Relaxed structures: YAl2

Biaxial strain was applied to YAl2 in the (001) plane. Positive strain is tensile. The atoms and the rest of the lattice relaxed, so that the only stress is the imposed one.

YAl2 (Fd-3m), relaxed in PW91 (GPAW):
{"group": "Fd-3m", "origin": 2, "cell": {"a": 7.873}, "sites": [["Al", "16d", 0, 0, 0.5], ["Y", "8a", 0.125, 0.125, 0.125]]}

YAl2 (Fd-3m), relaxed in PBEsol (CP2K):
{"group": "Fd-3m", "origin": 2, "cell": {"a": 7.842}, "sites": [["Al", "16d", 0, 0, 0.5], ["Y", "8a", 0.125, 0.125, 0.125]]}

YAl2 (Fd-3m), -1% biaxial strain in the (001) plane, relaxed in PBE (VASP):
{"group": "I4_1/amd", "origin": 2, "cell": {"a": 5.512, "c": 7.905}, "sites": [["Al", "8c", 0, 0, 0], ["Y", "4b", 0, 0.25, 0.375]]}

YAl2 (Fd-3m), -1% biaxial strain in the (001) plane, relaxed in PW91 (GPAW):
{"group": "I4_1/amd", "origin": 2, "cell": {"a": 5.511, "c": 7.905}, "sites": [["Al", "8c", 0, 0, 0], ["Y", "4b", 0, 0.25, 0.375]]}

YAl2 (Fd-3m), -0.5% biaxial strain in the (001) plane, relaxed in PBE (VASP):
{"group": "I4_1/amd", "origin": 2, "cell": {"a": 5.54, "c": 7.889}, "sites": [["Al", "8c", 0, 0, 0], ["Y", "4b", 0, 0.25, 0.375]]}

YAl2 (Fd-3m), -0.5% biaxial strain in the (001) plane, relaxed in PW91 (GPAW):
{"group": "I4_1/amd", "origin": 2, "cell": {"a": 5.539, "c": 7.889}, "sites": [["Al", "8c", 0, 0, 0], ["Y", "4b", 0, 0.25, 0.375]]}

YAl2 (Fd-3m), +0.5% biaxial strain in the (001) plane, relaxed in PBE (VASP):
{"group": "I4_1/amd", "origin": 2, "cell": {"a": 5.595, "c": 7.859}, "sites": [["Al", "8c", 0, 0, 0], ["Y", "4b", 0, 0.25, 0.375]]}

YAl2 (Fd-3m), +0.5% biaxial strain in the (001) plane, relaxed in PW91 (GPAW):
{"group": "I4_1/amd", "origin": 2, "cell": {"a": 5.595, "c": 7.858}, "sites": [["Al", "8c", 0, 0, 0], ["Y", "4b", 0, 0.25, 0.375]]}

YAl2 (Fd-3m), +1% biaxial strain in the (001) plane, relaxed in PBE (VASP):
{"group": "I4_1/amd", "origin": 2, "cell": {"a": 5.623, "c": 7.844}, "sites": [["Al", "8c", 0, 0, 0], ["Y", "4b", 0, 0.25, 0.375]]}

YAl2 (Fd-3m), +1% biaxial strain in the (001) plane, relaxed in PW91 (GPAW):
{"group": "I4_1/amd", "origin": 2, "cell": {"a": 5.623, "c": 7.843}, "sites": [["Al", "8c", 0, 0, 0], ["Y", "4b", 0, 0.25, 0.375]]}

YAl2 (Fd-3m), +1% biaxial strain in the (001) plane, relaxed in PBEsol (CP2K):
{"group": "I4_1/amd", "origin": 2, "cell": {"a": 5.6, "c": 7.812}, "sites": [["Al", "8c", 0, 0, 0], ["Y", "4b", 0, 0.25, 0.375]]}

YAl2 (Fd-3m), +1% biaxial strain in the (001) plane, other dimensions held, relaxed in PBE (VASP):
{"group": "I4_1/amd", "origin": 2, "cell": {"a": 5.623, "c": 7.874}, "sites": [["Al", "8c", 0, 0, 0], ["Y", "4b", 0, 0.25, 0.375]]}

YAl2 (Fd-3m), +1% biaxial strain in the (001) plane, other dimensions held, relaxed in PW91 (GPAW):
{"group": "I4_1/amd", "origin": 2, "cell": {"a": 5.623, "c": 7.873}, "sites": [["Al", "8c", 0, 0, 0], ["Y", "4b", 0, 0.25, 0.375]]}
